Relaxed structures: InAlN2

Biaxial strain was applied to InAlN2 in the (0001) plane. Positive strain is tensile. Indices refer to the conventional cell of the ordered crystal (P3m1). The atoms and the rest of the lattice relaxed, so that the only stress is the imposed one.

InAlN2 (P3m1), +1.5% biaxial strain in the (0001) plane, relaxed in PBEsol (VASP):
{"group": "P3m1", "cell": {"a": 3.365, "c": 10.743}, "sites": [["Al", "1a", 0, 0, 0.2648], ["Al", "1c", "2/3", "1/3", 0.4879], ["In", "1a", 0, 0, 0.737], ["In", "1c", "2/3", "1/3", 0.013], ["N", "1a", 0, 0, 0.44], ["N", "1a", 0, 0, 0.9375], ["N", "1c", "2/3", "1/3", 0.2173], ["N", "1c", "2/3", "1/3", 0.6626]]}

InAlN2 (P3m1), +3% biaxial strain in the (0001) plane, relaxed in PBEsol (VASP):
{"group": "P3m1", "cell": {"a": 3.415, "c": 10.625}, "sites": [["Al", "1a", 0, 0, 0.2642], ["Al", "1c", "2/3", "1/3", 0.4869], ["In", "1a", 0, 0, 0.735], ["In", "1c", "2/3", "1/3", 0.0112], ["N", "1a", 0, 0, 0.4412], ["N", "1a", 0, 0, 0.939], ["N", "1c", "2/3", "1/3", 0.2185], ["N", "1c", "2/3", "1/3", 0.664]]}

InAlN2 (P3m1), +4.5% biaxial strain in the (0001) plane, relaxed in PBEsol (VASP):
{"group": "P3m1", "cell": {"a": 3.464, "c": 10.493}, "sites": [["Al", "1a", 0, 0, 0.2637], ["Al", "1c", "2/3", "1/3", 0.4856], ["In", "1a", 0, 0, 0.7329], ["In", "1c", "2/3", "1/3", 0.0094], ["N", "1a", 0, 0, 0.4425], ["N", "1a", 0, 0, 0.9405], ["N", "1c", "2/3", "1/3", 0.2199], ["N", "1c", "2/3", "1/3", 0.6654]]}

InAlN2 (P3m1), +4.5% biaxial strain in the (0001) plane, other dimensions held, relaxed in PBEsol (VASP):
{"group": "P3m1", "cell": {"a": 3.464, "c": 10.852}, "sites": [["Al", "1a", 0, 0, 0.265], ["Al", "1c", "2/3", "1/3", 0.4883], ["In", "1a", 0, 0, 0.7354], ["In", "1c", "2/3", "1/3", 0.0109], ["N", "1a", 0, 0, 0.4406], ["N", "1a", 0, 0, 0.9385], ["N", "1c", "2/3", "1/3", 0.2174], ["N", "1c", "2/3", "1/3", 0.664]]}
